Relaxed structures: BP

In BP, one B atom in 24 was replaced by Li, Co or As. All runs used one cell of 48 atoms, in which the atoms and the lattice relaxed.

BP (P63mc), relaxed in HSE12s:
{"group": "P6_3mc", "cell": {"a": 3.179, "c": 5.27}, "sites": [["B", "2b", "1/3", "2/3", 0.0001], ["P", "2b", "1/3", "2/3", 0.6257]]}

Li substituting for B in BP (P63mc), 1 in 24, relaxed in r2SCAN:
{"group": "R3", "cell": {"a": 11.103, "c": 16.022}, "sites": [["B", "3a", 0, 0, 0.1653], ["B", "3a", 0, 0, 0.8322], ["B", "9b", 0.0001, 0.6661, 0.0001], ["B", "9b", 0.0006, 0.1668, 0.9995], ["B", "9b", 0.0017, 0.5002, 0.8322], ["B", "9b", 0.1629, 0.4957, 0.3351], ["B", "9b", 0.1661, 0.8326, 0.8329], ["B", "9b", 0.1665, 0.0001, 0.3299], ["B", "9b", 0.1672, 0.8322, 0.5005], ["Li", "3a", 0, 0, 0.4999], ["P", "3a", 0, 0, 0.0416], ["P", "3a", 0, 0, 0.3672], ["P", "3a", 0, 0, 0.7086], ["P", "9b", 0.0001, 0.6659, 0.8758], ["P", "9b", 0.001, 0.1658, 0.8753], ["P", "9b", 0.0024, 0.5008, 0.0432], ["P", "9b", 0.1504, 0.4836, 0.2147], ["P", "9b", 0.1667, 0.8323, 0.7095], ["P", "9b", 0.1668, 0.0008, 0.2072], ["P", "9b", 0.1669, 0.3347, 0.0413]]}

Li substituting for B in BP (P63mc), 1 in 24, relaxed in PBEsol:
{"group": "R3", "cell": {"a": 11.056, "c": 15.958}, "sites": [["B", "3a", 0, 0, 0.1652], ["B", "3a", 0, 0, 0.8323], ["B", "9b", 0.0001, 0.6661, 0.0001], ["B", "9b", 0.0006, 0.1669, 0.9994], ["B", "9b", 0.0016, 0.5003, 0.832], ["B", "9b", 0.1632, 0.496, 0.3354], ["B", "9b", 0.1661, 0.8327, 0.8329], ["B", "9b", 0.1666, 0, 0.3298], ["B", "9b", 0.167, 0.8321, 0.5004], ["Li", "3a", 0, 0, 0.4999], ["P", "3a", 0, 0, 0.0416], ["P", "3a", 0, 0, 0.3673], ["P", "3a", 0, 0, 0.7087], ["P", "9b", 0.0002, 0.6659, 0.8758], ["P", "9b", 0.0009, 0.1659, 0.8753], ["P", "9b", 0.0024, 0.5009, 0.0433], ["P", "9b", 0.1504, 0.4836, 0.2148], ["P", "9b", 0.1666, 0.8323, 0.7095], ["P", "9b", 0.1668, 0.0007, 0.2071], ["P", "9b", 0.1669, 0.3347, 0.0413]]}

Li substituting for B in BP (P63mc), 1 in 24, relaxed in r2SCAN+rVV10:
{"group": "R3", "cell": {"a": 11.087, "c": 16.005}, "sites": [["B", "3a", 0, 0, 0.4989], ["B", "3a", 0, 0, 0.8319], ["B", "9b", 0.0001, 0.6661, 0.6668], ["B", "9b", 0.0006, 0.1668, 0.6661], ["B", "9b", 0.0016, 0.5002, 0.4988], ["B", "9b", 0.163, 0.4958, 0.0018], ["B", "9b", 0.1661, 0.8327, 0.4996], ["B", "9b", 0.1665, 0.0001, 0.9966], ["B", "9b", 0.1672, 0.8322, 0.1671], ["Li", "3a", 0, 0, 0.1665], ["P", "3a", 0, 0, 0.034], ["P", "3a", 0, 0, 0.3753], ["P", "3a", 0, 0, 0.7083], ["P", "9b", 0.0001, 0.6659, 0.5425], ["P", "9b", 0.0009, 0.1658, 0.542], ["P", "9b", 0.0024, 0.5008, 0.7099], ["P", "9b", 0.1507, 0.4839, 0.8814], ["P", "9b", 0.1666, 0.8323, 0.3761], ["P", "9b", 0.1668, 0.0008, 0.8738], ["P", "9b", 0.1669, 0.3347, 0.708]]}

Co substituting for B in BP (P63mc), 1 in 24, relaxed in r2SCAN:
{"group": "R3", "cell": {"a": 11.053, "c": 16.078}, "sites": [["B", "3a", 0, 0, 0.5006], ["B", "3a", 0, 0, 0.8317], ["B", "9b", 0, 0.6659, 0.667], ["B", "9b", 0.0002, 0.1689, 0.9952], ["B", "9b", 0.0004, 0.5007, 0.1663], ["B", "9b", 0.0006, 0.1673, 0.6669], ["B", "9b", 0.0024, 0.5017, 0.8345], ["B", "9b", 0.1644, 0.497, 0.0036], ["B", "9b", 0.1681, 0.8318, 0.8322], ["Co", "3a", 0, 0, 0.1589], ["P", "3a", 0, 0, 0.0273], ["P", "3a", 0, 0, 0.3771], ["P", "3a", 0, 0, 0.7082], ["P", "9b", 0.0001, 0.666, 0.5427], ["P", "9b", 0.0006, 0.1693, 0.8729], ["P", "9b", 0.0025, 0.5009, 0.7102], ["P", "9b", 0.1648, 0.4979, 0.8823], ["P", "9b", 0.1663, 0.4994, 0.2094], ["P", "9b", 0.1663, 0.8325, 0.3764], ["P", "9b", 0.1676, 0.3354, 0.7081]]}

Co substituting for B in BP (P63mc), 1 in 24, relaxed in PBEsol:
{"group": "R3", "cell": {"a": 11.006, "c": 16.013}, "sites": [["B", "3a", 0, 0, 0.1651], ["B", "3a", 0, 0, 0.834], ["B", "9b", 0.0001, 0.6659, 0.0002], ["B", "9b", 0.0003, 0.1691, 0.3283], ["B", "9b", 0.0005, 0.5009, 0.4996], ["B", "9b", 0.0006, 0.1674, 0.0002], ["B", "9b", 0.0027, 0.5019, 0.1678], ["B", "9b", 0.1645, 0.497, 0.337], ["B", "9b", 0.1683, 0.8315, 0.1653], ["Co", "3a", 0, 0, 0.4918], ["P", "3a", 0, 0, 0.0416], ["P", "3a", 0, 0, 0.3606], ["P", "3a", 0, 0, 0.7105], ["P", "9b", 0.0001, 0.6659, 0.8761], ["P", "9b", 0.0007, 0.1695, 0.2062], ["P", "9b", 0.0028, 0.501, 0.0437], ["P", "9b", 0.1652, 0.4983, 0.2157], ["P", "9b", 0.1661, 0.4992, 0.5428], ["P", "9b", 0.1663, 0.8324, 0.7097], ["P", "9b", 0.1677, 0.3355, 0.0415]]}

Co substituting for B in BP (P63mc), 1 in 24, relaxed in r2SCAN+rVV10:
{"group": "R3", "cell": {"a": 11.037, "c": 16.06}, "sites": [["B", "3a", 0, 0, 0.165], ["B", "3a", 0, 0, 0.834], ["B", "9b", 0.0001, 0.6659, 0.0003], ["B", "9b", 0.0003, 0.1689, 0.3285], ["B", "9b", 0.0004, 0.5007, 0.4996], ["B", "9b", 0.0006, 0.1674, 0.0002], ["B", "9b", 0.0024, 0.5018, 0.1678], ["B", "9b", 0.1645, 0.497, 0.3369], ["B", "9b", 0.1682, 0.8317, 0.1655], ["Co", "3a", 0, 0, 0.4922], ["P", "3a", 0, 0, 0.0415], ["P", "3a", 0, 0, 0.3606], ["P", "3a", 0, 0, 0.7105], ["P", "9b", 0.0001, 0.666, 0.8761], ["P", "9b", 0.0006, 0.1693, 0.2062], ["P", "9b", 0.0026, 0.5009, 0.0436], ["P", "9b", 0.1649, 0.498, 0.2157], ["P", "9b", 0.1662, 0.4994, 0.5428], ["P", "9b", 0.1663, 0.8325, 0.7097], ["P", "9b", 0.1676, 0.3354, 0.0414]]}

Co substituting for B in BP (P63mc), 1 in 24, relaxed in HSE12s:
{"group": "R3", "cell": {"a": 11.013, "c": 16.017}, "sites": [["B", "3a", 0, 0, 0.501], ["B", "3a", 0, 0, 0.8318], ["B", "9b", 0.0001, 0.6658, 0.667], ["B", "9b", 0.0004, 0.1695, 0.9947], ["B", "9b", 0.0005, 0.1673, 0.667], ["B", "9b", 0.0005, 0.5008, 0.1663], ["B", "9b", 0.0025, 0.5017, 0.8347], ["B", "9b", 0.1648, 0.4973, 0.0042], ["B", "9b", 0.1683, 0.8316, 0.8322], ["Co", "3a", 0, 0, 0.1582], ["P", "3a", 0, 0, 0.0249], ["P", "3a", 0, 0, 0.3775], ["P", "3a", 0, 0, 0.7081], ["P", "9b", 0.0002, 0.666, 0.5427], ["P", "9b", 0.0007, 0.1696, 0.8724], ["P", "9b", 0.0027, 0.5009, 0.7103], ["P", "9b", 0.1644, 0.4975, 0.883], ["P", "9b", 0.1662, 0.8324, 0.3765], ["P", "9b", 0.1663, 0.4993, 0.2094], ["P", "9b", 0.1676, 0.3355, 0.7079]]}

Co substituting for B in BP (P63mc), 1 in 24, relaxed in HSE06:
{"group": "R3", "cell": {"a": 11.023, "c": 16.034}, "sites": [["B", "3a", 0, 0, 0.5009], ["B", "3a", 0, 0, 0.8317], ["B", "9b", 0.0001, 0.6658, 0.667], ["B", "9b", 0.0004, 0.1693, 0.9948], ["B", "9b", 0.0005, 0.1674, 0.667], ["B", "9b", 0.0005, 0.5008, 0.1663], ["B", "9b", 0.0027, 0.5018, 0.8347], ["B", "9b", 0.1647, 0.4973, 0.0041], ["B", "9b", 0.1684, 0.8315, 0.8322], ["Co", "3a", 0, 0, 0.1582], ["P", "3a", 0, 0, 0.0256], ["P", "3a", 0, 0, 0.3774], ["P", "3a", 0, 0, 0.7081], ["P", "9b", 0.0002, 0.666, 0.5427], ["P", "9b", 0.0008, 0.1696, 0.8725], ["P", "9b", 0.0027, 0.501, 0.7103], ["P", "9b", 0.1649, 0.498, 0.8828], ["P", "9b", 0.1662, 0.4992, 0.2094], ["P", "9b", 0.1662, 0.8324, 0.3764], ["P", "9b", 0.1676, 0.3355, 0.708]]}

As substituting for B in BP (P63mc), 1 in 24, relaxed in r2SCAN:
{"group": "R3", "cell": {"a": 11.195, "c": 15.915}, "sites": [["As", "3a", 0, 0, 0.5079], ["B", "3a", 0, 0, 0.1668], ["B", "3a", 0, 0, 0.8304], ["B", "9b", 0.0001, 0.1653, 0.9992], ["B", "9b", 0.0003, 0.6668, 0.3338], ["B", "9b", 0.0004, 0.1732, 0.668], ["B", "9b", 0.0074, 0.5033, 0.8325], ["B", "9b", 0.165, 0.498, 0.9991], ["B", "9b", 0.1661, 0.8325, 0.8335], ["B", "9b", 0.1702, 0.8296, 0.5], ["P", "3a", 0, 0, 0.0419], ["P", "3a", 0, 0, 0.3641], ["P", "3a", 0, 0, 0.7035], ["P", "9b", 0.0001, 0.1991, 0.5475], ["P", "9b", 0.0002, 0.6671, 0.2088], ["P", "9b", 0.0009, 0.5002, 0.0427], ["P", "9b", 0.0013, 0.5003, 0.7079], ["P", "9b", 0.0025, 0.1645, 0.8741], ["P", "9b", 0.166, 0.0025, 0.2077], ["P", "9b", 0.1675, 0.8319, 0.7091]]}

As substituting for B in BP (P63mc), 1 in 24, relaxed in PBEsol:
{"group": "R3", "cell": {"a": 11.15, "c": 15.839}, "sites": [["As", "3a", 0, 0, 0.5075], ["B", "3a", 0, 0, 0.1669], ["B", "3a", 0, 0, 0.8304], ["B", "9b", 0, 0.1654, 0.9993], ["B", "9b", 0.0003, 0.6669, 0.3339], ["B", "9b", 0.0003, 0.1725, 0.6684], ["B", "9b", 0.0073, 0.5037, 0.8323], ["B", "9b", 0.1646, 0.4976, 0.9991], ["B", "9b", 0.1661, 0.8326, 0.8336], ["B", "9b", 0.1697, 0.8291, 0.5], ["P", "3a", 0, 0, 0.0419], ["P", "3a", 0, 0, 0.3631], ["P", "3a", 0, 0, 0.7037], ["P", "9b", 0.0001, 0.1991, 0.5476], ["P", "9b", 0.0002, 0.6671, 0.2088], ["P", "9b", 0.0009, 0.5004, 0.0427], ["P", "9b", 0.0013, 0.5003, 0.7078], ["P", "9b", 0.0025, 0.1645, 0.8741], ["P", "9b", 0.1662, 0.0026, 0.2076], ["P", "9b", 0.1674, 0.8318, 0.7091]]}

As substituting for B in BP (P63mc), 1 in 24, relaxed in r2SCAN+rVV10:
{"group": "R3", "cell": {"a": 11.179, "c": 15.894}, "sites": [["As", "3a", 0, 0, 0.1746], ["B", "3a", 0, 0, 0.497], ["B", "3a", 0, 0, 0.8335], ["B", "9b", 0.0001, 0.1653, 0.6659], ["B", "9b", 0.0003, 0.6668, 0.0005], ["B", "9b", 0.0004, 0.1731, 0.3347], ["B", "9b", 0.0074, 0.5034, 0.4991], ["B", "9b", 0.165, 0.498, 0.6658], ["B", "9b", 0.1661, 0.8326, 0.5002], ["B", "9b", 0.1701, 0.8295, 0.1666], ["P", "3a", 0, 0, 0.0309], ["P", "3a", 0, 0, 0.3701], ["P", "3a", 0, 0, 0.7085], ["P", "9b", 0.0001, 0.1991, 0.2141], ["P", "9b", 0.0002, 0.6671, 0.8755], ["P", "9b", 0.0009, 0.5003, 0.7094], ["P", "9b", 0.0014, 0.5003, 0.3746], ["P", "9b", 0.0025, 0.1644, 0.5407], ["P", "9b", 0.166, 0.0026, 0.8744], ["P", "9b", 0.1675, 0.8319, 0.3758]]}

As substituting for B in BP (P63mc), 1 in 24, relaxed in HSE06:
{"group": "R3", "cell": {"a": 11.181, "c": 15.836}, "sites": [["As", "3a", 0, 0, 0.5118], ["B", "3a", 0, 0, 0.167], ["B", "3a", 0, 0, 0.8293], ["B", "9b", 0.0002, 0.1651, 0.999], ["B", "9b", 0.0003, 0.6668, 0.3339], ["B", "9b", 0.0004, 0.1743, 0.6677], ["B", "9b", 0.0085, 0.5039, 0.8325], ["B", "9b", 0.1655, 0.4983, 0.9998], ["B", "9b", 0.1662, 0.8324, 0.8336], ["B", "9b", 0.1706, 0.8291, 0.4999], ["P", "3a", 0, 0, 0.0417], ["P", "3a", 0, 0, 0.3666], ["P", "3a", 0, 0, 0.7014], ["P", "9b", 0, 0.2012, 0.5471], ["P", "9b", 0.0002, 0.6671, 0.2086], ["P", "9b", 0.0009, 0.5002, 0.0426], ["P", "9b", 0.0017, 0.5005, 0.7078], ["P", "9b", 0.0028, 0.1641, 0.8735], ["P", "9b", 0.1655, 0.0028, 0.2079], ["P", "9b", 0.1678, 0.8318, 0.7089]]}
